Relaxed structures: BiSb3SeTe5

In BiSb3SeTe5, every Bi atom was replaced by Sc, As or In. Each began in the structure of BiSb3SeTe5, and the atoms and the lattice relaxed within its symmetry.

BiSb3SeTe5 (Cm), unstable to distortion according to a learned potential, relaxed in PBE+D3(BJ) (VASP):
{"group": "Cm", "cell": {"a": 15.231, "b": 4.219, "c": 9.473, "beta": 93.94}, "sites": [["Bi", "2a", 0.0154, 0, 0.7861], ["Sb", "2a", 0.2317, 0, 0.2059], ["Sb", "2a", 0.2699, 0.5, 0.7961], ["Sb", "2a", 0.4781, 0.5, 0.209], ["Se", "2a", 0.4309, 0, 0.6355], ["Te", "2a", 0.0706, 0.5, 0.3718], ["Te", "2a", 0.1365, 0.5, 0.9962], ["Te", "2a", 0.1739, 0, 0.6175], ["Te", "2a", 0.3294, 0.5, 0.3804], ["Te", "2a", 0.3636, 0, 0.0015]]}

ScSb3SeTe5 (Cm), relaxed in PBE+D3(BJ) (VASP):
{"group": "Cm", "cell": {"a": 14.455, "b": 4.106, "c": 9.905, "beta": 93.64}, "sites": [["Sb", "2a", 0.2334, 0, 0.1901], ["Sb", "2a", 0.2687, 0.5, 0.7776], ["Sb", "2a", 0.49, 0.5, 0.2105], ["Sc", "2a", 0.0033, 0, 0.8143], ["Se", "2a", 0.4436, 0, 0.668], ["Te", "2a", 0.074, 0.5, 0.3814], ["Te", "2a", 0.1277, 0.5, 0.9724], ["Te", "2a", 0.1591, 0, 0.6328], ["Te", "2a", 0.3266, 0.5, 0.3624], ["Te", "2a", 0.3737, 0, 0.9906]]}

AsSb3SeTe5 (Cm), unstable to distortion according to a learned potential, relaxed in PBE+D3(BJ) (VASP):
{"group": "Cm", "cell": {"a": 14.95, "b": 4.124, "c": 9.51, "beta": 93.83}, "sites": [["As", "2a", 0.0241, 0, 0.7756], ["Sb", "2a", 0.2258, 0, 0.1961], ["Sb", "2a", 0.2724, 0.5, 0.798], ["Sb", "2a", 0.4764, 0.5, 0.2108], ["Se", "2a", 0.4437, 0, 0.6587], ["Te", "2a", 0.0698, 0.5, 0.377], ["Te", "2a", 0.1288, 0.5, 0.9827], ["Te", "2a", 0.1689, 0, 0.6206], ["Te", "2a", 0.3247, 0.5, 0.3799], ["Te", "2a", 0.3654, 0, 0.0008]]}

InSb3SeTe5 (Cm), unstable to distortion according to a learned potential, relaxed in PBE+D3(BJ) (VASP):
{"group": "Cm", "cell": {"a": 15.101, "b": 4.161, "c": 9.641, "beta": 95.69}, "sites": [["In", "2a", 0.0312, 0, 0.7618], ["Sb", "2a", 0.2293, 0, 0.2029], ["Sb", "2a", 0.2697, 0.5, 0.8014], ["Sb", "2a", 0.4775, 0.5, 0.2124], ["Se", "2a", 0.4285, 0, 0.6731], ["Te", "2a", 0.0699, 0.5, 0.3778], ["Te", "2a", 0.1231, 0.5, 0.9764], ["Te", "2a", 0.1827, 0, 0.6095], ["Te", "2a", 0.328, 0.5, 0.3771], ["Te", "2a", 0.3601, 0, 0.0076]]}

InSb3SeTe5 (Cm), held on the lattice of BiSb3SeTe5, relaxed in PBE+D3(BJ) (VASP):
{"group": "Cm", "cell": {"a": 15.234, "b": 4.218, "c": 9.473, "beta": 93.92}, "sites": [["In", "2a", 0.0339, 0, 0.7673], ["Sb", "2a", 0.2281, 0, 0.2074], ["Sb", "2a", 0.2705, 0.5, 0.7967], ["Sb", "2a", 0.4757, 0.5, 0.2079], ["Se", "2a", 0.4346, 0, 0.6793], ["Te", "2a", 0.0637, 0.5, 0.3739], ["Te", "2a", 0.1263, 0.5, 0.9819], ["Te", "2a", 0.184, 0, 0.606], ["Te", "2a", 0.3256, 0.5, 0.3777], ["Te", "2a", 0.3577, 0, 0.002]]}
